Relaxed structures: ZrHf2Se

Superlattices of ZrHf2Se and ZrCr2Se were built with (010) interfaces. Each has n planes of Hf and then n of Cr, and n was varied. Indices refer to the conventional cell of the ordered crystal (Cmcm). Each stands free: its atoms and lattice relaxed, so the two kinds of layer share one in-plane lattice. The two pure crystals are given unstrained, in the same structure.

ZrHf2Se (Cmcm), relaxed in HSE06:
{"group": "Cmcm", "cell": {"a": 3.65, "b": 10.261, "c": 8.641}, "sites": [["Hf", "8f", 0, 0.3639, 0.5411], ["Se", "4c", 0, 0.2265, 0.25], ["Zr", "4c", 0, 0.0591, 0.75]]}

ZrHfCrSe (Amm2), 1 + 1 superlattice, relaxed in PBEsol:
{"group": "Amm2", "cell": {"a": 8.132, "b": 3.473, "c": 9.733}, "sites": [["Cr", "4c", 0.1862, 0, 0.3564], ["Hf", "4c", 0.2925, 0, 0.6414], ["Se", "2a", 0, 0, 0.7657], ["Se", "2b", 0.5, 0, 0.2446], ["Zr", "2a", 0, 0, 0.0407], ["Zr", "2b", 0.5, 0, 0.9535]]}

ZrHfCrSe (Amm2), 1 + 1 superlattice, relaxed in HSE06 (doubtful: a missing or small moment may come from starting with too little spin, or none):
{"group": "Amm2", "cell": {"a": 8.303, "b": 3.471, "c": 9.758}, "sites": [["Cr", "4c", 0.1851, 0, 0.3565], ["Hf", "4c", 0.2897, 0, 0.6445], ["Se", "2a", 0, 0, 0.7655], ["Se", "2b", 0.5, 0, 0.2413], ["Zr", "2a", 0, 0, 0.0386], ["Zr", "2b", 0.5, 0, 0.9526]]}

ZrHfCrSe (Pmma), 2 + 2 superlattice, spin-polarized, relaxed in PBEsol:
{"group": "Pmma", "cell": {"a": 8.157, "b": 3.545, "c": 9.797}, "sites": [["Cr", "4i", 0.0395, 0, 0.6344], ["Hf", "4j", 0.0422, 0.5, 0.1465], ["Se", "2e", 0.25, 0, 0.242], ["Se", "2f", 0.25, 0.5, 0.7211], ["Zr", "2e", 0.25, 0, 0.9421], ["Zr", "2f", 0.25, 0.5, 0.4523]]}

ZrHfCrSe (Pmma), 2 + 2 superlattice, spin-polarized, relaxed in HSE06:
{"group": "Pmma", "cell": {"a": 8.932, "b": 3.465, "c": 10.035}, "sites": [["Cr", "4i", 0.0357, 0, 0.6329], ["Hf", "4j", 0.0371, 0.5, 0.1396], ["Se", "2e", 0.25, 0, 0.2118], ["Se", "2f", 0.25, 0.5, 0.7157], ["Zr", "2e", 0.25, 0, 0.9276], ["Zr", "2f", 0.25, 0.5, 0.4345]]}

ZrCr2Se (Cmcm), not the ground state, relaxed in PBEsol (doubtful):
{"group": "Cmcm", "cell": {"a": 3.952, "b": 9.018, "c": 6.696}, "sites": [["Cr", "8f", 0, 0.3889, 0.5519], ["Se", "4c", 0, 0.2272, 0.25], ["Zr", "4c", 0, 0.064, 0.75]]}

ZrCr2Se (Cmcm), not the ground state, relaxed in HSE06 (doubtful):
{"group": "Cmcm", "cell": {"a": 3.736, "b": 9.423, "c": 7.139}, "sites": [["Cr", "8f", 0, 0.4005, 0.5481], ["Se", "4c", 0, 0.232, 0.25], ["Zr", "4c", 0, 0.0521, 0.75]]}
